Relaxed structures: V2O5

Films of V2O5 with (010) faces were cut to different thicknesses. Each has the bulk's composition, and bare surfaces. The in-plane lattice was held at the bulk's, and all atoms relaxed.

V2O5 (Pmmn), relaxed in PBEsol (Quantum ESPRESSO):
{"group": "Pmmn", "origin": 2, "cell": {"a": 3.535, "b": 11.533, "c": 4.296}, "sites": [["O", "2a", 0.25, 0.25, 0.0075], ["O", "4e", 0.25, 0.1033, 0.4789], ["O", "4e", 0.25, 0.5684, 0.9943], ["V", "4e", 0.25, 0.1015, 0.1115]]}

The (010) surface of V2O5 (Pmmn), 17.3 Å film, relaxed in PBEsol (Quantum ESPRESSO):
21
Lattice="4.2931 0 0 0 3.5356 0 0 0 28.7169" pbc="T T F"
O 0.08 1.768 6.417
O 2.39 0 6.693
V 3.97 0 6.854
O 4.229 0 8.588
O 2.187 0 10.26
V 3.765 0 10.295
O 4.212 1.768 10.689
O 4.256 0 12.258
V 0.416 1.768 12.645
O 1.995 1.768 12.665
O 4.263 1.768 14.358
V 0.416 1.768 16.072
O 1.995 1.768 16.052
O 4.256 0 16.459
O 4.212 1.768 18.028
V 3.765 0 18.421
O 2.187 0 18.457
O 4.229 0 20.129
V 3.97 0 21.863
O 2.39 0 22.024
O 0.08 1.768 22.3
